Relaxed structures: ZrTa2C3

A uniaxial stress strained ZrTa2C3 along [100]. Positive strain is tensile. Indices refer to the conventional cell of the ordered crystal (I4/mmm). On the cubic axes of the simpler crystal in which Zr and Ta aren't told apart, [100] is of the type <110>. The atoms and the rest of the lattice relaxed, so that the only stress is the imposed one.

ZrTa2C3 (I4/mmm), -2.4% uniaxial strain along [100], relaxed in r2SCAN (VASP):
{"group": "Immm", "cell": {"a": 3.136, "b": 3.242, "c": 13.637}, "sites": [["C", "2a", 0, 0, 0], ["C", "4i", 0, 0, 0.3298], ["Ta", "4i", 0, 0, 0.1666], ["Zr", "2c", 0, 0, 0.5]]}

ZrTa2C3 (I4/mmm), -2.4% uniaxial strain along [100], relaxed in PBEsol (VASP):
{"group": "Immm", "cell": {"a": 3.115, "b": 3.223, "c": 13.548}, "sites": [["C", "2a", 0, 0, 0], ["C", "4i", 0, 0, 0.3302], ["Ta", "4i", 0, 0, 0.1665], ["Zr", "2c", 0, 0, 0.5]]}

ZrTa2C3 (I4/mmm), -1.2% uniaxial strain along [100], relaxed in r2SCAN (VASP):
{"group": "Immm", "cell": {"a": 3.175, "b": 3.227, "c": 13.622}, "sites": [["C", "2a", 0, 0, 0], ["C", "4i", 0, 0, 0.3298], ["Ta", "4i", 0, 0, 0.1665], ["Zr", "2c", 0, 0, 0.5]]}

ZrTa2C3 (I4/mmm), -1.2% uniaxial strain along [100], relaxed in PBEsol (VASP):
{"group": "Immm", "cell": {"a": 3.153, "b": 3.207, "c": 13.536}, "sites": [["C", "2a", 0, 0, 0], ["C", "4i", 0, 0, 0.3302], ["Ta", "4i", 0, 0, 0.1664], ["Zr", "2c", 0, 0, 0.5]]}

ZrTa2C3 (I4/mmm), +1.2% uniaxial strain along [100], relaxed in r2SCAN (VASP):
{"group": "Immm", "cell": {"a": 3.201, "b": 3.252, "c": 13.581}, "sites": [["C", "2a", 0, 0, 0], ["C", "4i", 0, 0, 0.3298], ["Ta", "4i", 0, 0, 0.1665], ["Zr", "2c", 0, 0, 0.5]]}

ZrTa2C3 (I4/mmm), +1.2% uniaxial strain along [100], relaxed in PBEsol (VASP):
{"group": "Immm", "cell": {"a": 3.178, "b": 3.23, "c": 13.501}, "sites": [["C", "2a", 0, 0, 0], ["C", "4i", 0, 0, 0.3302], ["Ta", "4i", 0, 0, 0.1664], ["Zr", "2c", 0, 0, 0.5]]}

ZrTa2C3 (I4/mmm), +2.4% uniaxial strain along [100], relaxed in r2SCAN (VASP):
{"group": "Immm", "cell": {"a": 3.19, "b": 3.291, "c": 13.555}, "sites": [["C", "2a", 0, 0, 0], ["C", "4i", 0, 0, 0.3298], ["Ta", "4i", 0, 0, 0.1666], ["Zr", "2c", 0, 0, 0.5]]}

ZrTa2C3 (I4/mmm), +2.4% uniaxial strain along [100], relaxed in PBEsol (VASP):
{"group": "Immm", "cell": {"a": 3.165, "b": 3.268, "c": 13.478}, "sites": [["C", "2a", 0, 0, 0], ["C", "4i", 0, 0, 0.3302], ["Ta", "4i", 0, 0, 0.1665], ["Zr", "2c", 0, 0, 0.5]]}

ZrTa2C3 (I4/mmm), +2.4% uniaxial strain along [100], other dimensions held, relaxed in r2SCAN (VASP):
{"group": "Immm", "cell": {"a": 3.214, "b": 3.291, "c": 13.604}, "sites": [["C", "2a", 0, 0, 0], ["C", "4i", 0, 0, 0.3297], ["Ta", "4i", 0, 0, 0.1666], ["Zr", "2c", 0, 0, 0.5]]}

ZrTa2C3 (I4/mmm), +2.4% uniaxial strain along [100], other dimensions held, relaxed in PBEsol (VASP):
{"group": "Immm", "cell": {"a": 3.192, "b": 3.268, "c": 13.521}, "sites": [["C", "2a", 0, 0, 0], ["C", "4i", 0, 0, 0.3301], ["Ta", "4i", 0, 0, 0.1665], ["Zr", "2c", 0, 0, 0.5]]}
